W3Mo3Al2 (Pmm2)

The starting structure is a calculated one from the Open Quantum Materials Database.

How was it computed?
Structure relaxed by r2SCAN in our DFT code. Relaxed separately: PBEsol (our DFT code).

Computing times, on virtual CPUs of a shared AMD EPYC server
Method | k-points | One run
r2SCAN (our DFT code) | 7×7×7 | 87 s on 1 CPU
PBEsol (our DFT code) | 7×7×7 | 60 s on 1 CPU
TM (VASP) | 7×7×7 | not given
r2SCAN+D3(BJ)+SOC (our DFT code) | 7×7×7 | 1.9 min on 2 CPUs
HSE06 (our DFT code) | 6×6×6 | 87 s on 4 CPUs
One run is the wall time to compute the 8-atom cell from scratch, at fixed geometry with those k-points, plus any analysis of its bands, orbitals and charges, which differs between methods.

The resistivity is only the part that phonons cause in a perfect, ordered crystal, by the Boltzmann equation with harmonic phonons and no thermal expansion. In tests, half of 74 compounds measured 1.1 to 2 times r2SCAN's value, or 1.2 to 2.1 times PBEsol's, in part from their defects. A quarter measured more, carbides often several times as much, and a few about a third less than was computed. Spin-orbit coupling is left out, and can matter with W: in tests with Ta, W, Re, Ir and Pt, leaving it out put the resistivity 4 to 36% low. The mean over directions is the inverse of the mean conductivity, and is near a polycrystal's value.

What does the calculation predict?
Formation energy (eV/atom): r2SCAN gives −0.172, PBEsol gives −0.161
Volume per atom (Å³): r2SCAN gives 15.24, PBEsol gives 15.04
Resistivity from phonons at 300 K (mean over directions), in μΩ cm: r2SCAN gives 22.3, PBEsol gives 21.7
Bulk modulus (GPa): PBEsol gives 254

It has no band gap in r2SCAN, and the states at the Fermi level are mainly Mo d and W d. It has none in HSE06 either.

What is known of its stability?
At 0 K, r2SCAN finds no imaginary vibration in a supercell of 96 atoms.

Where are the atoms?
data_W3Mo3Al2
_symmetry_space_group_name_H-M 'Pmm2'
_symmetry_Int_Tables_number 25
_cell_length_a 4.924
_cell_length_b 4.991
_cell_length_c 4.96
_cell_angle_alpha 90
_cell_angle_beta 90
_cell_angle_gamma 90
loop_
_atom_site_label
_atom_site_fract_x
_atom_site_fract_y
_atom_site_fract_z
Al1 0 0.5 0.2511
Al2 0.5 0 0.748
Mo1 0 0 0.4996
Mo2 0.2501 0.5 0.751
W1 0 0 0.0003
W2 0.5 0.2498 0.2482